Relaxed structures: Sr2Ir4ZnSn3

One point defect at a time was put into Sr2Ir4ZnSn3: Ir-on-Sn antisite (4-fold site); Ir vacancy (site 2 of 3). The perfect cell has 30 atoms. Its lattice was held, and the atoms relaxed.

Sr2Ir4ZnSn3 (P-4m2), relaxed in r2SCAN:
{"group": "P-4m2", "cell": {"a": 4.43, "c": 10.911}, "sites": [["Ir", "1a", 0, 0, 0], ["Ir", "1b", 0.5, 0.5, 0], ["Ir", "2g", 0, 0.5, 0.3717], ["Sn", "1d", 0, 0, 0.5], ["Sn", "2g", 0, 0.5, 0.1303], ["Sr", "2g", 0, 0.5, 0.7477], ["Zn", "1c", 0.5, 0.5, 0.5]]}

Sr2Ir4ZnSn3 (P-4m2), relaxed in PBEsol:
{"group": "P-4m2", "cell": {"a": 4.379, "c": 10.952}, "sites": [["Ir", "1a", 0, 0, 0], ["Ir", "1b", 0.5, 0.5, 0], ["Ir", "2g", 0, 0.5, 0.3706], ["Sn", "1d", 0, 0, 0.5], ["Sn", "2g", 0, 0.5, 0.1315], ["Sr", "2g", 0, 0.5, 0.7469], ["Zn", "1c", 0.5, 0.5, 0.5]]}

Sr2Ir4ZnSn3 (P-4m2), relaxed in r2SCAN+D3(BJ)-ATM:
{"group": "P-4m2", "cell": {"a": 4.411, "c": 10.895}, "sites": [["Ir", "1a", 0, 0, 0], ["Ir", "1b", 0.5, 0.5, 0], ["Ir", "2g", 0, 0.5, 0.3714], ["Sn", "1d", 0, 0, 0.5], ["Sn", "2g", 0, 0.5, 0.1306], ["Sr", "2g", 0, 0.5, 0.7475], ["Zn", "1c", 0.5, 0.5, 0.5]]}

A neutral Ir-on-Sn antisite (4-fold site) in Sr2Ir4ZnSn3 (P-4m2), 30-atom cell, relaxed in r2SCAN:
{"group": "C222", "cell": {"a": 6.265, "b": 18.794, "c": 10.911}, "sites": [["Ir", "2a", 0, 0, 0], ["Ir", "2b", 0, 0.5, 0], ["Ir", "2d", 0, 0, 0.5], ["Ir", "4g", 0, 0.1658, 0], ["Ir", "4g", 0, 0.3338, 0], ["Ir", "4k", 0.25, 0.25, 0.3725], ["Ir", "8l", 0.2395, 0.0797, 0.6235], ["Sn", "4h", 0, 0.3355, 0.5], ["Sn", "4k", 0.25, 0.25, 0.1294], ["Sn", "8l", 0.2481, 0.4165, 0.867], ["Sr", "4k", 0.25, 0.25, 0.7444], ["Sr", "8l", 0.2478, 0.0825, 0.2557], ["Zn", "2c", 0, 0.5, 0.5], ["Zn", "4h", 0, 0.1664, 0.5]]}

A neutral Ir-on-Sn antisite (4-fold site) in Sr2Ir4ZnSn3 (P-4m2), 30-atom cell, relaxed in PBEsol:
{"group": "C222", "cell": {"a": 6.193, "b": 18.58, "c": 10.952}, "sites": [["Ir", "2a", 0, 0, 0], ["Ir", "2b", 0, 0.5, 0], ["Ir", "2d", 0, 0, 0.5], ["Ir", "4g", 0, 0.1661, 0], ["Ir", "4g", 0, 0.3335, 0], ["Ir", "4k", 0.25, 0.25, 0.3722], ["Ir", "8l", 0.2394, 0.0794, 0.6251], ["Sn", "4h", 0, 0.3358, 0.5], ["Sn", "4k", 0.25, 0.25, 0.1314], ["Sn", "8l", 0.2481, 0.4163, 0.8659], ["Sr", "4k", 0.25, 0.25, 0.7427], ["Sr", "8l", 0.2482, 0.0825, 0.2558], ["Zn", "2c", 0, 0.5, 0.5], ["Zn", "4h", 0, 0.1657, 0.5]]}

A neutral Ir-on-Sn antisite (4-fold site) in Sr2Ir4ZnSn3 (P-4m2), 30-atom cell, relaxed in r2SCAN+D3(BJ)-ATM:
{"group": "C222", "cell": {"a": 6.238, "b": 18.715, "c": 10.895}, "sites": [["Ir", "2a", 0, 0, 0], ["Ir", "2b", 0, 0.5, 0], ["Ir", "2d", 0, 0, 0.5], ["Ir", "4g", 0, 0.1659, 0], ["Ir", "4g", 0, 0.3337, 0], ["Ir", "4k", 0.25, 0.25, 0.3723], ["Ir", "8l", 0.2398, 0.0797, 0.624], ["Sn", "4h", 0, 0.3355, 0.5], ["Sn", "4k", 0.25, 0.25, 0.1299], ["Sn", "8l", 0.2481, 0.4164, 0.8666], ["Sr", "4k", 0.25, 0.25, 0.744], ["Sr", "8l", 0.248, 0.0825, 0.2557], ["Zn", "2c", 0, 0.5, 0.5], ["Zn", "4h", 0, 0.1662, 0.5]]}

A neutral Ir vacancy (site 2 of 3) in Sr2Ir4ZnSn3 (P-4m2), 30-atom cell, relaxed in r2SCAN:
{"group": "C222", "cell": {"a": 6.265, "b": 18.794, "c": 10.911}, "sites": [["Ir", "2a", 0, 0, 0], ["Ir", "4g", 0, 0.1666, 0], ["Ir", "4g", 0, 0.3272, 0], ["Ir", "4k", 0.25, 0.25, 0.3768], ["Ir", "8l", 0.2454, 0.4187, 0.6355], ["Sn", "2d", 0, 0, 0.5], ["Sn", "4h", 0, 0.3364, 0.5], ["Sn", "4k", 0.25, 0.25, 0.1361], ["Sn", "8l", 0.2326, 0.419, 0.8824], ["Sr", "4k", 0.25, 0.25, 0.7445], ["Sr", "8l", 0.237, 0.0839, 0.2501], ["Zn", "2c", 0, 0.5, 0.5], ["Zn", "4h", 0, 0.1633, 0.5]]}

A neutral Ir vacancy (site 2 of 3) in Sr2Ir4ZnSn3 (P-4m2), 30-atom cell, relaxed in PBEsol:
{"group": "C222", "cell": {"a": 6.193, "b": 18.58, "c": 10.952}, "sites": [["Ir", "2a", 0, 0, 0], ["Ir", "4g", 0, 0.1664, 0], ["Ir", "4g", 0, 0.3262, 0], ["Ir", "4k", 0.25, 0.25, 0.3765], ["Ir", "8l", 0.2451, 0.419, 0.6371], ["Sn", "2d", 0, 0, 0.5], ["Sn", "4h", 0, 0.3368, 0.5], ["Sn", "4k", 0.25, 0.25, 0.1383], ["Sn", "8l", 0.2291, 0.4196, 0.8818], ["Sr", "4k", 0.25, 0.25, 0.7429], ["Sr", "8l", 0.2347, 0.084, 0.2513], ["Zn", "2c", 0, 0.5, 0.5], ["Zn", "4h", 0, 0.1629, 0.5]]}

A neutral Ir vacancy (site 2 of 3) in Sr2Ir4ZnSn3 (P-4m2), 30-atom cell, relaxed in r2SCAN+D3(BJ)-ATM:
{"group": "C222", "cell": {"a": 6.238, "b": 18.715, "c": 10.895}, "sites": [["Ir", "2a", 0, 0, 0], ["Ir", "4g", 0, 0.1664, 0], ["Ir", "4g", 0, 0.3271, 0], ["Ir", "4k", 0.25, 0.25, 0.3765], ["Ir", "8l", 0.2452, 0.4188, 0.6361], ["Sn", "2d", 0, 0, 0.5], ["Sn", "4h", 0, 0.3365, 0.5], ["Sn", "4k", 0.25, 0.25, 0.1363], ["Sn", "8l", 0.231, 0.4194, 0.8825], ["Sr", "4k", 0.25, 0.25, 0.7444], ["Sr", "8l", 0.2363, 0.084, 0.2502], ["Zn", "2c", 0, 0.5, 0.5], ["Zn", "4h", 0, 0.1632, 0.5]]}
